Relaxed structures: Fe3Mn6GeSi2

Biaxial strain was applied to Fe3Mn6GeSi2 in the (0001) plane. Positive strain is tensile. Indices refer to the conventional cell of the ordered crystal (P-3m1). On the cubic axes of the simpler crystal in which Si and Ge aren't told apart, (0001) is of the type {111}. The atoms and the rest of the lattice relaxed, so that the only stress is the imposed one.

Fe3Mn6GeSi2 (P-3m1), -0.75% biaxial strain in the (0001) plane, spin-polarized, relaxed in PBEsol (VASP):
{"group": "P-3m1", "cell": {"a": 3.905, "c": 9.686}, "sites": [["Fe", "1a", 0, 0, 0], ["Fe", "2d", "1/3", "2/3", 0.6697], ["Ge", "1b", 0, 0, 0.5], ["Mn", "2c", 0, 0, 0.2462], ["Mn", "2d", "1/3", "2/3", 0.4125], ["Mn", "2d", "1/3", "2/3", 0.917], ["Si", "2d", "1/3", "2/3", 0.1652]]}

Fe3Mn6GeSi2 (P-3m1), -1.5% biaxial strain in the (0001) plane, spin-polarized, relaxed in PBEsol (VASP):
{"group": "P-3m1", "cell": {"a": 3.875, "c": 9.731}, "sites": [["Fe", "1a", 0, 0, 0], ["Fe", "2d", "1/3", "2/3", 0.6697], ["Ge", "1b", 0, 0, 0.5], ["Mn", "2c", 0, 0, 0.2462], ["Mn", "2d", "1/3", "2/3", 0.4123], ["Mn", "2d", "1/3", "2/3", 0.9171], ["Si", "2d", "1/3", "2/3", 0.1651]]}

Fe3Mn6GeSi2 (P-3m1), -2.25% biaxial strain in the (0001) plane, spin-polarized, relaxed in PBEsol (VASP):
{"group": "P-3m1", "cell": {"a": 3.846, "c": 9.778}, "sites": [["Fe", "1a", 0, 0, 0], ["Fe", "2d", "1/3", "2/3", 0.6698], ["Ge", "1b", 0, 0, 0.5], ["Mn", "2c", 0, 0, 0.2461], ["Mn", "2d", "1/3", "2/3", 0.4121], ["Mn", "2d", "1/3", "2/3", 0.9171], ["Si", "2d", "1/3", "2/3", 0.165]]}

Fe3Mn6GeSi2 (P-3m1), -2.25% biaxial strain in the (0001) plane, other dimensions held, spin-polarized, relaxed in PBEsol (VASP):
{"group": "P-3m1", "cell": {"a": 3.846, "c": 9.644}, "sites": [["Fe", "1a", 0, 0, 0], ["Fe", "2d", "1/3", "2/3", 0.6695], ["Ge", "1b", 0, 0, 0.5], ["Mn", "2c", 0, 0, 0.2463], ["Mn", "2d", "1/3", "2/3", 0.4125], ["Mn", "2d", "1/3", "2/3", 0.917], ["Si", "2d", "1/3", "2/3", 0.1651]]}
